Crystal record: Ba2ScBiSn2O9 (Cmmm)

This crystal was modelled from Ba2ScBiTi2O9 (Cmmm) by replacing Ti by Pb, then replacing Pb by Sn.

Method
The geometry is from r2SCAN (VASP, 520 eV cutoff) under symmetry constraints. Single-point runs followed with the hybrid HSE06 (VASP). Values from PBEsol (VASP) follow a separate relaxation.

Computing times, on virtual CPUs of a shared Intel Xeon server
Method | k-points | One run
r2SCAN (VASP) | 6×6×8 | 5.1 min on 16 CPUs
PBEsol (VASP) | 6×6×8 | 2.9 min on 12 CPUs
revTPSS (VASP) | 6×6×8 | 8.2 min on 8 CPUs
mTASK (VASP) | 6×6×8 | 16 min on 8 CPUs
HSE06 (VASP) | 3×3×5 | 52 min on 16 CPUs
One run is the wall time to compute the 15-atom cell from scratch, at fixed geometry with those k-points, plus any analysis of its bands, orbitals and charges, which differs between methods.

A machine-learned potential finds that this structure, once disturbed, distorts and gains at least 77 meV per atom. Spin-orbit coupling is left out of the properties listed below, though the crystal holds Bi. Optical values are for the mean permittivity over polarisations, from direct transitions, broadened by 0.1 eV or more, and lack excitons, local fields and phonons. They have a k-mesh of their own (8×8×12), which can leave them a few per cent off. For HSE06 they come from the transitions of r2SCAN, all moved by the difference between the direct gaps, which can jump by a few tenths of an eV where that gap changes its k-point or its bands. The onset of absorption is not the band gap. In tests on known crystals, it was typically 23% too low in PBEsol and 8% too low in r2SCAN, but 9% too high with the hybrid HSE06. In tests on transparent crystals, the index at 589 nm was typically 11% too high in PBEsol and 6% too high in r2SCAN, and 3 or 4% off with the hybrid HSE06.

Structure
data_Ba2ScBiSn2O9
_symmetry_space_group_name_H-M 'Cmmm'
_symmetry_Int_Tables_number 65
_cell_length_a 5.822
_cell_length_b 17.373
_cell_length_c 4.117
_cell_angle_alpha 90
_cell_angle_beta 90
_cell_angle_gamma 90
loop_
_atom_site_label
_atom_site_fract_x
_atom_site_fract_y
_atom_site_fract_z
O1 0 0.5 0
O2 0.25 0.25 0.5
O3 0 0.1582 0
O4 0.2372 0.0809 0.5
Sc1 0 0.5 0.5
Sn1 0 0.1662 0.5
Ba1 0 0.339 0
Bi1 0 0 0

Properties
Property | r2SCAN | HSE06 | PBEsol
Band gap (eV) | 2.64 | 3.43 | 2.28
Formation energy (eV/atom) | −2.443 | n/a | −2.308
Volume per atom (Å³) | 13.88 | n/a | 13.74
Onset of strong absorption (10 per μm), in eV | 3.31 | 4.15 | 3.00
Reflectance at 589 nm (%) | 17.1 | 14.6 | 20.5

In r2SCAN the gap is indirect; the valence edge is mainly O p; the conduction edge is mainly Bi p.

Stability
At 0 K, the machine-learned potential MACE-MPA-0 finds it unstable, with imaginary vibration at the zone centre (down to 185i cm⁻¹).